Relaxed structures: CsAgO

A uniaxial stress strained CsAgO along [100]. Positive strain is tensile. The atoms and the rest of the lattice relaxed, so that the only stress is the imposed one.

CsAgO (I4/mmm), -0.75% uniaxial strain along [100], relaxed in PBEsol (VASP):
{"group": "Immm", "cell": {"a": 6.155, "b": 10.056, "c": 10.162}, "sites": [["Ag", "8l", 0, 0.3576, 0.142], ["Cs", "4h", 0, 0.3049, 0.5], ["Cs", "4i", 0, 0, 0.1951], ["O", "4g", 0, 0.2151, 0], ["O", "4j", 0, 0.5, 0.2842]]}

CsAgO (I4/mmm), +0.75% uniaxial strain along [100], relaxed in PBEsol (VASP):
{"group": "Immm", "cell": {"a": 6.137, "b": 10.103, "c": 10.208}, "sites": [["Ag", "8l", 0, 0.1419, 0.3586], ["Cs", "4g", 0, 0.1939, 0], ["Cs", "4j", 0, 0.5, 0.3057], ["O", "4h", 0, 0.2839, 0.5], ["O", "4i", 0, 0, 0.2171]]}

CsAgO (I4/mmm), +1.5% uniaxial strain along [100], relaxed in PBEsol (VASP):
{"group": "Immm", "cell": {"a": 6.13, "b": 10.07, "c": 10.284}, "sites": [["Ag", "8l", 0, 0.1419, 0.359], ["Cs", "4g", 0, 0.1938, 0], ["Cs", "4j", 0, 0.5, 0.306], ["O", "4h", 0, 0.2837, 0.5], ["O", "4i", 0, 0, 0.2179]]}

CsAgO (I4/mmm), +1.5% uniaxial strain along [100], other dimensions held, relaxed in PBEsol (VASP):
{"group": "Immm", "cell": {"a": 6.146, "b": 10.132, "c": 10.284}, "sites": [["Ag", "8l", 0, 0.1413, 0.3591], ["Cs", "4g", 0, 0.1933, 0], ["Cs", "4j", 0, 0.5, 0.3067], ["O", "4h", 0, 0.2827, 0.5], ["O", "4i", 0, 0, 0.2182]]}
